Monoclinic Hf2ZrSe4Te2 from first principles

This crystal was built from Hf2TiSe4Te2 (Cm; itself made from HfSe2 by substitution) by replacing Ti by Zr.

Method
We optimised the atoms and lattice with plane-wave r2SCAN+D3(BJ) in VASP, keeping the symmetry. We then ran the hybrid HSE06+D3(BJ) (VASP) and MS-B86bl (VASP) on the result. For comparison we relaxed it with rev-vdW-DF2 (VASP).

Computing times, on virtual CPUs of a shared Intel Xeon server
Method | k-points | One run
r2SCAN+D3(BJ) (VASP) | 8×5×8 | 2.6 min on 8 CPUs
rev-vdW-DF2 (VASP) | 8×5×8 | 2.5 min on 8 CPUs
MS-B86bl (VASP) | 8×5×8 | 9 min on 2 CPUs
HSE06+D3(BJ) (VASP) | 5×3×5 | 20 min on 16 CPUs
One run is the wall time to compute the 9-atom cell from scratch, at fixed geometry with those k-points, plus any analysis of its bands, orbitals and charges, which differs between methods.

Spin-orbit coupling is left out of the properties listed below, though the crystal holds Te. MS-B86bl is a meta-GGA “made simple”, meant for molecules on metals. MS-B86bl typically makes a semiconductor's gap 0.8 eV too narrow. The density of states is a broadened average over interpolated bands, and can be 20% or more from the value at the Fermi level itself.

Structure
The crystal is monoclinic (Cm). Its primitive cell in POSCAR format:
Hf2ZrSe4Te2
1.0
0 3.831 0
0.0134 0 6.4413
9.9509 -1.9155 0.0209
Zr Se Te Hf
1 4 2 2
Direct
0.0021 0.9837 0.0041
0.8878 0.7595 0.7756
0.2225 0.7585 0.4449
0.112 0.2287 0.2239
0.5576 0.7469 0.1151
0.4451 0.2715 0.8903
0.7758 0.2732 0.5516
0.3324 0.9878 0.6647
0.6648 0.9903 0.3296

Properties
Property | r2SCAN+D3(BJ) | HSE06+D3(BJ) | rev-vdW-DF2 | MS-B86bl
Band gap (eV) | 0.11 | 0.39 | 0.00 | 0.00
Formation energy (eV/atom) | −1.375 | n/a | −1.177 | n/a
Volume per atom (Å³) | 27.28 | n/a | 26.77 | n/a
Density of states at E_F (states/eV per atom) | n/a | n/a | 0.19 | 0.11